Computed properties of Sc6InN7 (Immm)

The starting structure is that of ScN (Fm-3m), with 1/7 of the Sc replaced by In in one ordered arrangement.

LDA: plane-wave DFT (VASP), gave the structure
PET-MAD-S 1.6: machine-learned potential, relaxed for itself

Computing times, on virtual CPUs of a shared server
Method | k-points | One run
LDA (VASP) | 8×8×8 | 4.5 min on 6 CPUs
PET-MAD-S 1.6 | n/a | under 1 s on 1 CPU
One run is the wall time to compute the 14-atom cell from scratch, at fixed geometry with those k-points, plus any analysis of its bands, orbitals and charges, which differs between methods.

Property | Method and value
Band gap (eV) | LDA gives 0.22
Formation energy (eV/atom) | LDA gives −1.972, PET-MAD-S 1.6 gives −1.895
Volume per atom (Å³) | LDA gives 11.12, PET-MAD-S 1.6 gives 11.46
Bulk modulus (GPa) | PET-MAD-S 1.6 gives 195

At 0 K, PET-MAD-S 1.6 finds no imaginary vibration in a supercell of 56 atoms.

The crystal is orthorhombic (Immm). Its primitive cell in POSCAR format:
Sc6InN7
1.0
-3.1622 0 0
0 0 -4.4624
1.5811 -11.0298 2.2312
N Sc In
7 6 1
Direct
0.8573 0.3573 0.7146
0.2847 0.7847 0.5694
0.7153 0.2153 0.4306
0.1427 0.6427 0.2854
0.5757 0.0757 0.1515
0 0.5 0
0.4243 0.9243 0.8485
0.8564 0.8564 0.7128
0.2854 0.2854 0.5708
0.7146 0.7146 0.4292
0.1436 0.1436 0.2872
0.5723 0.5723 0.1447
0.4277 0.4277 0.8553
0 0 0

Sc has 6 N at 2.18 to 2.25 Å; In has 6 N at 2.23 to 2.30 Å.